Relaxed structures: BeBrCl

A uniaxial stress strained BeBrCl along [001]. Positive strain is tensile. Indices refer to the conventional cell of the ordered crystal (Pbam). The atoms and the rest of the lattice relaxed, so that the only stress is the imposed one.

BeBrCl (Pbam), relaxed in PBE+D3(BJ) (VASP):
{"group": "Pbam", "cell": {"a": 5.395, "b": 10.226, "c": 5.337}, "sites": [["Be", "4e", 0, 0, 0.2574], ["Br", "4g", 0.222, 0.8817, 0], ["Cl", "4h", 0.2051, 0.1075, 0.5]]}

BeBrCl (Pbam), relaxed in LDA (GPAW):
{"group": "Pbam", "cell": {"a": 5.227, "b": 9.751, "c": 5.281}, "sites": [["Be", "4e", 0, 0, 0.2569], ["Br", "4g", 0.2292, 0.8781, 0], ["Cl", "4h", 0.2089, 0.1127, 0.5]]}

BeBrCl (Pbam), relaxed in r2SCAN+rVV10 (VASP):
{"group": "Pbam", "cell": {"a": 5.353, "b": 10.11, "c": 5.358}, "sites": [["Be", "4e", 0, 0, 0.2575], ["Br", "4g", 0.2238, 0.8807, 0], ["Cl", "4h", 0.2063, 0.1088, 0.5]]}

BeBrCl (Pbam), -1% uniaxial strain along [001], relaxed in PBE+D3(BJ) (VASP):
{"group": "Pbam", "cell": {"a": 5.394, "b": 10.27, "c": 5.284}, "sites": [["Be", "4e", 0, 0, 0.257], ["Br", "4g", 0.2227, 0.8814, 0], ["Cl", "4h", 0.2061, 0.1073, 0.5]]}

BeBrCl (Pbam), -1% uniaxial strain along [001], relaxed in r2SCAN+rVV10 (VASP):
{"group": "Pbam", "cell": {"a": 5.348, "b": 10.158, "c": 5.305}, "sites": [["Be", "4e", 0, 0, 0.2571], ["Br", "4g", 0.2248, 0.8805, 0], ["Cl", "4h", 0.2072, 0.1087, 0.5]]}

BeBrCl (Pbam), -2% uniaxial strain along [001], relaxed in PBE+D3(BJ) (VASP):
{"group": "Pbam", "cell": {"a": 5.395, "b": 10.313, "c": 5.23}, "sites": [["Be", "4e", 0, 0, 0.2567], ["Br", "4g", 0.2234, 0.8811, 0], ["Cl", "4h", 0.207, 0.1072, 0.5]]}

BeBrCl (Pbam), -2% uniaxial strain along [001], relaxed in r2SCAN+rVV10 (VASP):
{"group": "Pbam", "cell": {"a": 5.347, "b": 10.202, "c": 5.251}, "sites": [["Be", "4e", 0, 0, 0.2568], ["Br", "4g", 0.2257, 0.8803, 0], ["Cl", "4h", 0.208, 0.1086, 0.5]]}

BeBrCl (Pbam), -3% uniaxial strain along [001], relaxed in PBE+D3(BJ) (VASP):
{"group": "Pbam", "cell": {"a": 5.396, "b": 10.353, "c": 5.177}, "sites": [["Be", "4e", 0, 0, 0.2563], ["Br", "4g", 0.2242, 0.8807, 0], ["Cl", "4h", 0.208, 0.107, 0.5]]}

BeBrCl (Pbam), -3% uniaxial strain along [001], relaxed in LDA (GPAW):
{"group": "Pbam", "cell": {"a": 5.202, "b": 9.918, "c": 5.122}, "sites": [["Be", "4e", 0, 0, 0.2558], ["Br", "4g", 0.2319, 0.8771, 0], ["Cl", "4h", 0.2132, 0.1116, 0.5]]}

BeBrCl (Pbam), -3% uniaxial strain along [001], relaxed in r2SCAN+rVV10 (VASP):
{"group": "Pbam", "cell": {"a": 5.349, "b": 10.245, "c": 5.197}, "sites": [["Be", "4e", 0, 0, 0.2564], ["Br", "4g", 0.2265, 0.88, 0], ["Cl", "4h", 0.2088, 0.1085, 0.5]]}

BeBrCl (Pbam), -3% uniaxial strain along [001], other dimensions held, relaxed in PBE+D3(BJ) (VASP):
{"group": "Pbam", "cell": {"a": 5.396, "b": 10.226, "c": 5.177}, "sites": [["Be", "4e", 0, 0, 0.2563], ["Br", "4g", 0.2256, 0.8802, 0], ["Cl", "4h", 0.2074, 0.1086, 0.5]]}

BeBrCl (Pbam), -3% uniaxial strain along [001], other dimensions held, relaxed in r2SCAN+rVV10 (VASP):
{"group": "Pbam", "cell": {"a": 5.352, "b": 10.111, "c": 5.197}, "sites": [["Be", "4e", 0, 0, 0.2564], ["Br", "4g", 0.2276, 0.8793, 0], ["Cl", "4h", 0.2084, 0.11, 0.5]]}
